Relaxed structures: RhCu2

In RhCu2, every Rh atom was replaced by Ru or Ir. Each began in the structure of RhCu2, and the atoms and the lattice relaxed within its symmetry.

RhCu2 (P-3m1), relaxed in optB88-vdW (VASP):
{"group": "P-3m1", "cell": {"a": 2.647, "c": 6.344}, "sites": [["Cu", "2d", "1/3", "2/3", 0.3403], ["Rh", "1a", 0, 0, 0]]}

RhCu2 (P-3m1), relaxed in BEEF-vdW (VASP):
{"group": "P-3m1", "cell": {"a": 2.666, "c": 6.413}, "sites": [["Cu", "2d", "1/3", "2/3", 0.3395], ["Rh", "1a", 0, 0, 0]]}

RhCu2 (P-3m1), relaxed in rSCAN (GPAW):
{"group": "P-3m1", "cell": {"a": 2.627, "c": 6.29}, "sites": [["Cu", "2d", "1/3", "2/3", 0.3409], ["Rh", "1a", 0, 0, 0]]}

RhCu2 (P-3m1), relaxed in HISS (our DFT code):
{"group": "P-3m1", "cell": {"a": 2.622, "c": 6.336}, "sites": [["Cu", "2d", "1/3", "2/3", 0.3388], ["Rh", "1a", 0, 0, 0]]}

RhCu2 (P-3m1), relaxed in vdW-DF-C09 (SIESTA):
{"group": "P-3m1", "cell": {"a": 2.609, "c": 6.273}, "sites": [["Cu", "2d", "1/3", "2/3", 0.3408], ["Rh", "1a", 0, 0, 0]]}

RuCu2 (P-3m1), relaxed in rSCAN (GPAW):
{"group": "P-3m1", "cell": {"a": 2.597, "c": 6.376}, "sites": [["Cu", "2d", "1/3", "2/3", 0.34], ["Ru", "1a", 0, 0, 0]]}

RuCu2 (P-3m1), relaxed in HSE06 (our DFT code):
{"group": "P-3m1", "cell": {"a": 2.588, "c": 6.486}, "sites": [["Cu", "2d", "1/3", "2/3", 0.3382], ["Ru", "1a", 0, 0, 0]]}

RuCu2 (P-3m1), relaxed in HISS (our DFT code):
{"group": "P-3m1", "cell": {"a": 2.575, "c": 6.506}, "sites": [["Cu", "2d", "1/3", "2/3", 0.3382], ["Ru", "1a", 0, 0, 0]]}

IrCu2 (P-3m1), relaxed in optB88-vdW (VASP):
{"group": "P-3m1", "cell": {"a": 2.67, "c": 6.369}, "sites": [["Cu", "2d", "1/3", "2/3", 0.3421], ["Ir", "1a", 0, 0, 0]]}

IrCu2 (P-3m1), relaxed in BEEF-vdW (VASP):
{"group": "P-3m1", "cell": {"a": 2.675, "c": 6.436}, "sites": [["Cu", "2d", "1/3", "2/3", 0.3407], ["Ir", "1a", 0, 0, 0]]}

IrCu2 (P-3m1), relaxed in rSCAN (GPAW):
{"group": "P-3m1", "cell": {"a": 2.64, "c": 6.31}, "sites": [["Cu", "2d", "1/3", "2/3", 0.3418], ["Ir", "1a", 0, 0, 0]]}

IrCu2 (P-3m1), relaxed in HSE06 (our DFT code):
{"group": "P-3m1", "cell": {"a": 2.637, "c": 6.389}, "sites": [["Cu", "2d", "1/3", "2/3", 0.3399], ["Ir", "1a", 0, 0, 0]]}

IrCu2 (P-3m1), relaxed in HISS (our DFT code):
{"group": "P-3m1", "cell": {"a": 2.629, "c": 6.384}, "sites": [["Cu", "2d", "1/3", "2/3", 0.3395], ["Ir", "1a", 0, 0, 0]]}

IrCu2 (P-3m1), relaxed in vdW-DF-C09 (SIESTA):
{"group": "P-3m1", "cell": {"a": 2.63, "c": 6.29}, "sites": [["Cu", "2d", "1/3", "2/3", 0.3422], ["Ir", "1a", 0, 0, 0]]}
